Computed properties of Bi4SbAs3Se6Te6 (Pm)

Bi4SbAs3Se6Te6 was modelled from Bi2Sb2Se3Te3 (R3m) by replacing 75% of the Sb by As in an ordered pattern.

Structure relaxed by PBE+D3(BJ) in the program VASP. Relaxed separately: the machine-learned potential PET-OMat-S+D3(BJ).

Computing times, on virtual CPUs of a shared server
Method | k-points | One run
PBE+D3(BJ) (VASP) | 5×3×1 | 7.8 min on 1 CPU
HSE06+D3(BJ) (VASP) | 3×2×1 | 21 min on 1 CPU
PET-OMat-S+D3(BJ) | n/a | under 1 s on 1 CPU
One run is the wall time to compute the 20-atom cell from scratch, at fixed geometry with those k-points, plus any analysis of its bands, orbitals and charges, which differs between methods.

The crystal is monoclinic (Pm). Its primitive cell in extended XYZ format, in Å:
20
Lattice="-4.1216 0 0 0 -7.1419 -0.0015 0 2.3848 19.0741" pbc="T T T"
Se 0 -4.762 18.807
Se -2.061 -1.185 18.788
Se -2.061 -5.885 9.566
Se 0 -2.427 9.636
Se 0 -4.775 13.12
Se -2.061 -1.157 13.075
As 0 -0.016 17.159
As -2.061 -3.58 17.166
As 0 -4.792 7.776
Sb -2.061 -1.176 7.924
Te -2.061 -5.945 3.447
Te 0 -2.384 3.506
Te -2.061 1.188 15.64
Te 0 -2.383 15.636
Te 0 0.093 6.175
Te -2.061 -3.656 6.228
Bi 0 0.023 11.442
Bi -2.061 -3.564 11.528
Bi 0 -4.752 1.574
Bi -2.061 -1.19 1.606

Sb has 3 Se at 2.94 to 2.96 and 3 Te at 2.99 to 3.00 Å.

Formation energy (eV/atom): PBE+D3(BJ) gives −0.213, PET-OMat-S+D3(BJ) gives −0.213
Volume per atom (Å³): PBE+D3(BJ) gives 28.07, PET-OMat-S+D3(BJ) gives 28.32
Bulk modulus (GPa): PET-OMat-S+D3(BJ) gives 39

At 0 K, PET-OMat-S+D3(BJ) finds no imaginary vibration in a supercell of 40 atoms.